Relaxed structures: HfNbCN

In HfNbCN, one N atom in 9 was replaced by H, O or S. All runs used one cell of 36 atoms, in which the atoms and the lattice relaxed.

HfNbCN (P3m1), relaxed in PBEsol (Quantum ESPRESSO):
{"group": "P3m1", "cell": {"a": 3.1, "c": 5.387}, "sites": [["C", "1a", 0, 0, 0.4924], ["Hf", "1b", "1/3", "2/3", 0.7453], ["N", "1a", 0, 0, 0.0062], ["Nb", "1c", "2/3", "1/3", 0.2562]]}

HfNbCN (P3m1), relaxed in revTPSS (VASP):
{"group": "P3m1", "cell": {"a": 3.121, "c": 5.435}, "sites": [["C", "1a", 0, 0, 0.4951], ["Hf", "1b", "1/3", "2/3", 0.7446], ["N", "1a", 0, 0, 0.0027], ["Nb", "1c", "2/3", "1/3", 0.2576]]}

H substituting for N in HfNbCN (P3m1), 1 in 9, relaxed in PBEsol (Quantum ESPRESSO):
{"group": "R3m", "cell": {"a": 9.32, "c": 16.089}, "sites": [["C", "3a", 0, 0, 0.1643], ["C", "3a", 0, 0, 0.5023], ["C", "3a", 0, 0, 0.8424], ["C", "18c", 0.0004, 0.3336, 0.169], ["H", "3a", 0, 0, 0.9971], ["Hf", "9b", 0.2199, 0.4399, 0.7517], ["Hf", "9b", 0.2217, 0.1109, 0.7525], ["Hf", "9b", 0.2218, 0.4436, 0.0836], ["N", "3a", 0, 0, 0.3297], ["N", "3a", 0, 0, 0.6657], ["N", "18c", 0.0003, 0.3362, 0.9976], ["Nb", "9b", 0.106, 0.553, 0.5824], ["Nb", "9b", 0.1101, 0.5551, 0.2487], ["Nb", "9b", 0.1102, 0.5551, 0.9142]]}

O substituting for N in HfNbCN (P3m1), 1 in 9, relaxed in PBEsol (Quantum ESPRESSO):
{"group": "R3m", "cell": {"a": 9.288, "c": 16.222}, "sites": [["C", "3a", 0, 0, 0.1683], ["C", "3a", 0, 0, 0.5026], ["C", "3a", 0, 0, 0.837], ["C", "18c", 0.0004, 0.3334, 0.8359], ["Hf", "9b", 0.221, 0.4419, 0.7538], ["Hf", "9b", 0.2218, 0.1109, 0.7506], ["Hf", "9b", 0.2221, 0.4441, 0.0846], ["N", "3a", 0, 0, 0.3312], ["N", "3a", 0, 0, 0.6644], ["N", "18c", 0.0004, 0.3319, 0.9978], ["Nb", "9b", 0.1087, 0.5543, 0.5797], ["Nb", "9b", 0.11, 0.555, 0.2479], ["Nb", "9b", 0.111, 0.5555, 0.9153], ["O", "3a", 0, 0, 0.9995]]}

S substituting for N in HfNbCN (P3m1), 1 in 9, relaxed in PBEsol (Quantum ESPRESSO):
{"group": "R3m", "cell": {"a": 9.358, "c": 16.369}, "sites": [["C", "3a", 0, 0, 0.1697], ["C", "3a", 0, 0, 0.5025], ["C", "3a", 0, 0, 0.8349], ["C", "18c", 0.0037, 0.3366, 0.1693], ["Hf", "9b", 0.2171, 0.4342, 0.7568], ["Hf", "9b", 0.2214, 0.1107, 0.7508], ["Hf", "9b", 0.2218, 0.1109, 0.418], ["N", "3a", 0, 0, 0.3311], ["N", "3a", 0, 0, 0.6638], ["N", "18c", 0.0006, 0.3354, 0.998], ["Nb", "9b", 0.0987, 0.5493, 0.5777], ["Nb", "9b", 0.1109, 0.2218, 0.5809], ["Nb", "9b", 0.111, 0.5555, 0.9152], ["S", "3a", 0, 0, 0.996]]}

S substituting for N in HfNbCN (P3m1), 1 in 9, relaxed in revTPSS (VASP):
{"group": "R3m", "cell": {"a": 9.418, "c": 16.525}, "sites": [["C", "3a", 0, 0, 0.1688], ["C", "3a", 0, 0, 0.5015], ["C", "3a", 0, 0, 0.8338], ["C", "18c", 0.0038, 0.3368, 0.1684], ["Hf", "9b", 0.217, 0.434, 0.7574], ["Hf", "9b", 0.2214, 0.1107, 0.7509], ["Hf", "9b", 0.2219, 0.111, 0.4181], ["N", "3a", 0, 0, 0.3322], ["N", "3a", 0, 0, 0.6649], ["N", "18c", 0.0005, 0.3349, 0.9992], ["Nb", "9b", 0.0992, 0.5496, 0.5771], ["Nb", "9b", 0.1109, 0.2218, 0.5804], ["Nb", "9b", 0.111, 0.5555, 0.9148], ["S", "3a", 0, 0, 0.997]]}
